Relaxed structures: Sn3Ge2Si3

One point defect at a time was put into Sn3Ge2Si3: Ge vacancy (next to 4 Si); Si-on-Ge antisite (next to 4 Si); Si-on-Sn antisite (site 2 of 3). The perfect cell has 32 atoms. Its lattice was held, and the atoms relaxed.

Sn3Ge2Si3 (P3m1), relaxed in PBEsol (our DFT code):
{"group": "P3m1", "cell": {"a": 4.132, "c": 13.904}, "sites": [["Ge", "1a", 0, 0, 0.7136], ["Ge", "1c", "2/3", "1/3", 0.2818], ["Si", "1a", 0, 0, 0.2321], ["Si", "1a", 0, 0, 0.5394], ["Si", "1c", "2/3", "1/3", 0.764], ["Sn", "1a", 0, 0, 0.0461], ["Sn", "1c", "2/3", "1/3", 0.4733], ["Sn", "1c", "2/3", "1/3", 0.9497]]}

Sn3Ge2Si3 (P3m1), relaxed in LDA (CP2K):
{"group": "P3m1", "cell": {"a": 4.085, "c": 13.691}, "sites": [["Ge", "1a", 0, 0, 0.2858], ["Ge", "1c", "2/3", "1/3", 0.7185], ["Si", "1a", 0, 0, 0.4611], ["Si", "1a", 0, 0, 0.7697], ["Si", "1c", "2/3", "1/3", 0.234], ["Sn", "1a", 0, 0, 0.9564], ["Sn", "1c", "2/3", "1/3", 0.0476], ["Sn", "1c", "2/3", "1/3", 0.5269]]}

A neutral Ge vacancy (next to 4 Si) in Sn3Ge2Si3 (P3m1), 32-atom cell, relaxed in r2SCAN (our DFT code) (doubtful: the cell's symmetry or starting geometry may have kept it from a lower structure):
{"group": "P3m1", "cell": {"a": 8.295, "c": 13.945}, "sites": [["Ge", "1c", "2/3", "1/3", 0.7217], ["Ge", "3d", 0.1673, 0.3345, 0.7196], ["Ge", "3d", 0.3331, 0.1665, 0.294], ["Si", "1b", "1/3", "2/3", 0.3035], ["Si", "1b", "1/3", "2/3", 0.7759], ["Si", "1c", "2/3", "1/3", 0.2419], ["Si", "3d", 0.1716, 0.3431, 0.2444], ["Si", "3d", 0.3287, 0.1644, 0.4683], ["Si", "3d", 0.3328, 0.1664, 0.7725], ["Sn", "1b", "1/3", "2/3", 0.9618], ["Sn", "1c", "2/3", "1/3", 0.0554], ["Sn", "1c", "2/3", "1/3", 0.529], ["Sn", "3d", 0.1663, 0.3327, 0.0573], ["Sn", "3d", 0.1836, 0.3673, 0.5258], ["Sn", "3d", 0.3327, 0.1664, 0.9596]]}

A neutral Ge vacancy (next to 4 Si) in Sn3Ge2Si3 (P3m1), 32-atom cell, relaxed in PBEsol (our DFT code) (doubtful: the cell's symmetry or starting geometry may have kept it from a lower structure):
{"group": "P3m1", "cell": {"a": 8.263, "c": 13.904}, "sites": [["Ge", "1b", "1/3", "2/3", 0.7206], ["Ge", "3d", 0.0002, 0.5001, 0.2967], ["Ge", "3d", 0.3302, 0.1651, 0.7164], ["Si", "1a", 0, 0, 0.3093], ["Si", "1a", 0, 0, 0.7744], ["Si", "1b", "1/3", "2/3", 0.2433], ["Si", "3d", 0.3237, 0.1619, 0.2479], ["Si", "3d", 0.5008, 0.0017, 0.7694], ["Si", "3d", 0.505, 0.01, 0.4718], ["Sn", "1a", 0, 0, 0.9607], ["Sn", "1b", "1/3", "2/3", 0.0559], ["Sn", "1b", "1/3", "2/3", 0.5271], ["Sn", "3d", 0.2796, 0.1398, 0.5209], ["Sn", "3d", 0.3324, 0.1662, 0.0599], ["Sn", "3d", 0.5016, 0.0033, 0.9577]]}

A neutral Ge vacancy (next to 4 Si) in Sn3Ge2Si3 (P3m1), 32-atom cell, relaxed in LDA (CP2K) (doubtful: the cell's symmetry or starting geometry may have kept it from a lower structure):
{"group": "P3m1", "cell": {"a": 8.169, "c": 13.691}, "sites": [["Ge", "1b", "1/3", "2/3", 0.7219], ["Ge", "3d", 0.0002, 0.5001, 0.2943], ["Ge", "3d", 0.3313, 0.1657, 0.7184], ["Si", "1a", 0, 0, 0.307], ["Si", "1a", 0, 0, 0.776], ["Si", "1b", "1/3", "2/3", 0.2409], ["Si", "3d", 0.3241, 0.1621, 0.245], ["Si", "3d", 0.5005, 0.001, 0.7722], ["Si", "3d", 0.5029, 0.0058, 0.4699], ["Sn", "1a", 0, 0, 0.9626], ["Sn", "1b", "1/3", "2/3", 0.0533], ["Sn", "1b", "1/3", "2/3", 0.5289], ["Sn", "3d", 0.2927, 0.1464, 0.5239], ["Sn", "3d", 0.333, 0.1665, 0.0568], ["Sn", "3d", 0.5009, 0.0018, 0.9605]]}

A neutral Si-on-Ge antisite (next to 4 Si) in Sn3Ge2Si3 (P3m1), 32-atom cell, relaxed in r2SCAN (our DFT code):
{"group": "P3m1", "cell": {"a": 8.295, "c": 13.945}, "sites": [["Ge", "1c", "2/3", "1/3", 0.7188], ["Ge", "3d", 0.1668, 0.3336, 0.7176], ["Ge", "3d", 0.3344, 0.1672, 0.2863], ["Si", "1b", "1/3", "2/3", 0.2865], ["Si", "1b", "1/3", "2/3", 0.4573], ["Si", "1b", "1/3", "2/3", 0.7686], ["Si", "1c", "2/3", "1/3", 0.2347], ["Si", "3d", 0.1693, 0.3387, 0.2359], ["Si", "3d", 0.333, 0.1665, 0.7694], ["Si", "3d", 0.3339, 0.1669, 0.4605], ["Sn", "1b", "1/3", "2/3", 0.9544], ["Sn", "1c", "2/3", "1/3", 0.0489], ["Sn", "1c", "2/3", "1/3", 0.5272], ["Sn", "3d", 0.167, 0.334, 0.5258], ["Sn", "3d", 0.1675, 0.335, 0.0498], ["Sn", "3d", 0.3324, 0.1662, 0.9559]]}

A neutral Si-on-Ge antisite (next to 4 Si) in Sn3Ge2Si3 (P3m1), 32-atom cell, relaxed in PBEsol (our DFT code):
{"group": "P3m1", "cell": {"a": 8.263, "c": 13.904}, "sites": [["Ge", "1b", "1/3", "2/3", 0.7193], ["Ge", "3d", 0.0014, 0.5007, 0.2861], ["Ge", "3d", 0.3335, 0.1667, 0.7172], ["Si", "1a", 0, 0, 0.2868], ["Si", "1a", 0, 0, 0.4575], ["Si", "1a", 0, 0, 0.7667], ["Si", "1b", "1/3", "2/3", 0.2354], ["Si", "3d", 0.001, 0.5005, 0.4604], ["Si", "3d", 0.3274, 0.1637, 0.2376], ["Si", "3d", 0.5004, 0.0007, 0.7683], ["Sn", "1a", 0, 0, 0.9524], ["Sn", "1b", "1/3", "2/3", 0.0496], ["Sn", "1b", "1/3", "2/3", 0.5277], ["Sn", "3d", 0.3304, 0.1652, 0.0514], ["Sn", "3d", 0.333, 0.1665, 0.5255], ["Sn", "3d", 0.5011, 0.0022, 0.9549]]}

A neutral Si-on-Ge antisite (next to 4 Si) in Sn3Ge2Si3 (P3m1), 32-atom cell, relaxed in LDA (CP2K):
{"group": "P3m1", "cell": {"a": 8.169, "c": 13.691}, "sites": [["Ge", "1b", "1/3", "2/3", 0.7191], ["Ge", "3d", 0.0013, 0.5007, 0.2857], ["Ge", "3d", 0.333, 0.1665, 0.7176], ["Si", "1a", 0, 0, 0.2859], ["Si", "1a", 0, 0, 0.458], ["Si", "1a", 0, 0, 0.7688], ["Si", "1b", "1/3", "2/3", 0.2342], ["Si", "3d", 0.0008, 0.5004, 0.461], ["Si", "3d", 0.3281, 0.1641, 0.2357], ["Si", "3d", 0.5001, 0.0003, 0.7697], ["Sn", "1a", 0, 0, 0.9552], ["Sn", "1b", "1/3", "2/3", 0.0479], ["Sn", "1b", "1/3", "2/3", 0.5275], ["Sn", "3d", 0.3315, 0.1658, 0.049], ["Sn", "3d", 0.3329, 0.1664, 0.5258], ["Sn", "3d", 0.5005, 0.001, 0.9567]]}

A neutral Si-on-Sn antisite (site 2 of 3) in Sn3Ge2Si3 (P3m1), 32-atom cell, relaxed in r2SCAN (our DFT code):
{"group": "P3m1", "cell": {"a": 8.295, "c": 13.945}, "sites": [["Ge", "1a", 0, 0, 0.7049], ["Ge", "1c", "2/3", "1/3", 0.2857], ["Ge", "3d", 0.165, 0.33, 0.29], ["Ge", "3d", 0.5004, 0.0008, 0.7179], ["Si", "1a", 0, 0, 0.2351], ["Si", "1a", 0, 0, 0.5244], ["Si", "1c", "2/3", "1/3", 0.4598], ["Si", "1c", "2/3", "1/3", 0.7708], ["Si", "3d", 0.0013, 0.5007, 0.2366], ["Si", "3d", 0.1574, 0.3148, 0.4656], ["Si", "3d", 0.1657, 0.3313, 0.7654], ["Sn", "1a", 0, 0, 0.0494], ["Sn", "1c", "2/3", "1/3", 0.9579], ["Sn", "3d", 0.0037, 0.5018, 0.0492], ["Sn", "3d", 0.1653, 0.3307, 0.9528], ["Sn", "3d", 0.5004, 0.0008, 0.5265]]}

A neutral Si-on-Sn antisite (site 2 of 3) in Sn3Ge2Si3 (P3m1), 32-atom cell, relaxed in PBEsol (our DFT code):
{"group": "P3m1", "cell": {"a": 8.263, "c": 13.904}, "sites": [["Ge", "1a", 0, 0, 0.7043], ["Ge", "1c", "2/3", "1/3", 0.2855], ["Ge", "3d", 0.165, 0.3301, 0.2903], ["Ge", "3d", 0.5005, 0.001, 0.7178], ["Si", "1a", 0, 0, 0.2364], ["Si", "1a", 0, 0, 0.5244], ["Si", "1c", "2/3", "1/3", 0.4597], ["Si", "1c", "2/3", "1/3", 0.7698], ["Si", "3d", 0.0016, 0.5008, 0.2379], ["Si", "3d", 0.1572, 0.3145, 0.466], ["Si", "3d", 0.1654, 0.3308, 0.764], ["Sn", "1a", 0, 0, 0.0507], ["Sn", "1c", "2/3", "1/3", 0.957], ["Sn", "3d", 0.0044, 0.5022, 0.0504], ["Sn", "3d", 0.1651, 0.3303, 0.9514], ["Sn", "3d", 0.5004, 0.0007, 0.5263]]}

A neutral Si-on-Sn antisite (site 2 of 3) in Sn3Ge2Si3 (P3m1), 32-atom cell, relaxed in LDA (CP2K):
{"group": "P3m1", "cell": {"a": 8.169, "c": 13.691}, "sites": [["Ge", "1a", 0, 0, 0.7059], ["Ge", "1c", "2/3", "1/3", 0.2854], ["Ge", "3d", 0.165, 0.33, 0.2892], ["Ge", "3d", 0.5003, 0.0007, 0.7179], ["Si", "1a", 0, 0, 0.2344], ["Si", "1a", 0, 0, 0.525], ["Si", "1c", "2/3", "1/3", 0.4605], ["Si", "1c", "2/3", "1/3", 0.7706], ["Si", "3d", 0.0011, 0.5006, 0.2363], ["Si", "3d", 0.1579, 0.3157, 0.4658], ["Si", "3d", 0.1657, 0.3315, 0.766], ["Sn", "1a", 0, 0, 0.0482], ["Sn", "1c", "2/3", "1/3", 0.9581], ["Sn", "3d", 0.003, 0.5015, 0.0484], ["Sn", "3d", 0.1656, 0.3312, 0.9538], ["Sn", "3d", 0.5004, 0.0007, 0.5265]]}
